Relaxed structures: MoMnNi14

In MoMnNi14, one Ni atom in 28 (site 1 of 5) was replaced by Fe, Co or Cu. All runs used one cell of 32 atoms, in which the atoms and the lattice relaxed.

Fe substituting for Ni (site 1 of 5) in MoMnNi14 (P4/mmm), 1 in 28, spin-polarized, relaxed in r2SCAN:
{"group": "I4/mmm", "cell": {"a": 7.065, "c": 14.124}, "sites": [["Fe", "2b", 0, 0, 0.5], ["Mn", "4d", 0, 0.5, 0.25], ["Mo", "4e", 0, 0, 0.25], ["Ni", "2a", 0, 0, 0], ["Ni", "4c", 0, 0.5, 0], ["Ni", "8f", 0.25, 0.25, 0.25], ["Ni", "8h", 0.2486, 0.2486, 0], ["Ni", "16n", 0, 0.2494, 0.1221], ["Ni", "16n", 0, 0.2501, 0.3779]]}

Fe substituting for Ni (site 1 of 5) in MoMnNi14 (P4/mmm), 1 in 28, spin-polarized, relaxed in PBEsol:
{"group": "I4/mmm", "cell": {"a": 7.023, "c": 13.981}, "sites": [["Fe", "2b", 0, 0, 0.5], ["Mn", "4d", 0, 0.5, 0.25], ["Mo", "4e", 0, 0, 0.2494], ["Ni", "2a", 0, 0, 0], ["Ni", "4c", 0, 0.5, 0], ["Ni", "8f", 0.25, 0.25, 0.25], ["Ni", "8h", 0.2497, 0.2497, 0], ["Ni", "16n", 0, 0.2503, 0.3767], ["Ni", "16n", 0, 0.2512, 0.1237]]}

Co substituting for Ni (site 1 of 5) in MoMnNi14 (P4/mmm), 1 in 28, spin-polarized, relaxed in r2SCAN:
{"group": "I4/mmm", "cell": {"a": 7.051, "c": 14.145}, "sites": [["Co", "2b", 0, 0, 0.5], ["Mn", "4d", 0, 0.5, 0.25], ["Mo", "4e", 0, 0, 0.2494], ["Ni", "2a", 0, 0, 0], ["Ni", "4c", 0, 0.5, 0], ["Ni", "8f", 0.25, 0.25, 0.25], ["Ni", "8h", 0.2497, 0.2497, 0.5], ["Ni", "16n", 0, 0.249, 0.3779], ["Ni", "16n", 0, 0.2501, 0.1219]]}

Co substituting for Ni (site 1 of 5) in MoMnNi14 (P4/mmm), 1 in 28, spin-polarized, relaxed in PBEsol:
{"group": "I4/mmm", "cell": {"a": 7.016, "c": 13.978}, "sites": [["Co", "2b", 0, 0, 0.5], ["Mn", "4d", 0, 0.5, 0.25], ["Mo", "4e", 0, 0, 0.2489], ["Ni", "2a", 0, 0, 0], ["Ni", "4c", 0, 0.5, 0], ["Ni", "8f", 0.25, 0.25, 0.25], ["Ni", "8h", 0.2495, 0.2495, 0.5], ["Ni", "16n", 0, 0.2492, 0.3768], ["Ni", "16n", 0, 0.2517, 0.1236]]}

Cu substituting for Ni (site 1 of 5) in MoMnNi14 (P4/mmm), 1 in 28, spin-polarized, relaxed in r2SCAN:
{"group": "I4/mmm", "cell": {"a": 7.063, "c": 14.102}, "sites": [["Cu", "2b", 0, 0, 0.5], ["Mn", "4d", 0, 0.5, 0.25], ["Mo", "4e", 0, 0, 0.2509], ["Ni", "2a", 0, 0, 0], ["Ni", "4c", 0, 0.5, 0], ["Ni", "8f", 0.25, 0.25, 0.25], ["Ni", "8h", 0.2483, 0.2483, 0], ["Ni", "16n", 0, 0.2491, 0.1222], ["Ni", "16n", 0, 0.2513, 0.3775]]}

Cu substituting for Ni (site 1 of 5) in MoMnNi14 (P4/mmm), 1 in 28, spin-polarized, relaxed in PBEsol:
{"group": "I4/mmm", "cell": {"a": 7.024, "c": 13.957}, "sites": [["Cu", "2b", 0, 0, 0.5], ["Mn", "4d", 0, 0.5, 0.25], ["Mo", "4e", 0, 0, 0.2506], ["Ni", "2a", 0, 0, 0], ["Ni", "4c", 0, 0.5, 0], ["Ni", "8f", 0.25, 0.25, 0.25], ["Ni", "8h", 0.248, 0.248, 0], ["Ni", "16n", 0, 0.2508, 0.1241], ["Ni", "16n", 0, 0.2524, 0.3759]]}
